Computed properties of MnCoSn2 (P6/mmm)

MnCoSn2 was modelled from FeCoSn2 (P6/mmm; itself made from CoSn by substitution) by replacing Fe by Mn.

Structure relaxed by PBEsol in the program VASP. Relaxed separately: the machine-learned potential MACE-MPA-0.

Computing times, on virtual CPUs of a shared server
Method | k-points | One run
PBEsol (VASP) | 7×7×4 | 3 min on 16 CPUs
MACE-MPA-0 | n/a | under 1 s on 1 CPU
One run is the wall time to compute the 12-atom cell from scratch, at fixed geometry with those k-points, plus any analysis of its bands, orbitals and charges, which differs between methods.

The formation energy's elemental references include antiferromagnetic fcc Mn. Bulk MnCoSn2 was computed with parallel spins. At its relaxed geometry under PBEsol, one antiparallel start ends about 105 meV per magnetic atom higher, and no other order was tried.

The crystal is hexagonal (P6/mmm). Its primitive cell in JSON:
{"lattice_angstrom": [[5.2689, 0.0, 0.0], [-2.6344, 4.563, 0.0], [0.0, 0.0, 8.5533]], "species": ["Mn", "Mn", "Mn", "Co", "Co", "Co", "Sn", "Sn", "Sn", "Sn", "Sn", "Sn"], "fractional": [[0.0, 0.5, 0.5], [0.5, 0.5, 0.5], [0.5, 0.0, 0.5], [0.0, 0.5, 0.0], [0.5, 0.5, 0.0], [0.5, 0.0, 0.0], [0.6667, 0.3333, 0.2425], [0.3333, 0.6667, 0.2425], [0.0, 0.0, 0.0], [0.6667, 0.3333, 0.7575], [0.3333, 0.6667, 0.7575], [0.0, 0.0, 0.5]]}

At 0 K, MACE-MPA-0 finds no imaginary vibration in a supercell of 48 atoms.

Property | PBEsol | MACE-MPA-0
Formation energy (eV/atom) | −0.106 | −0.085
Spin moment per atom (μB) | 0.51 | n/a
Volume per atom (Å³) | 17.14 | 17.87
Bulk modulus (GPa) | n/a | 99

It has no band gap in PBEsol, and the states at the Fermi level are mainly Co d and Mn d.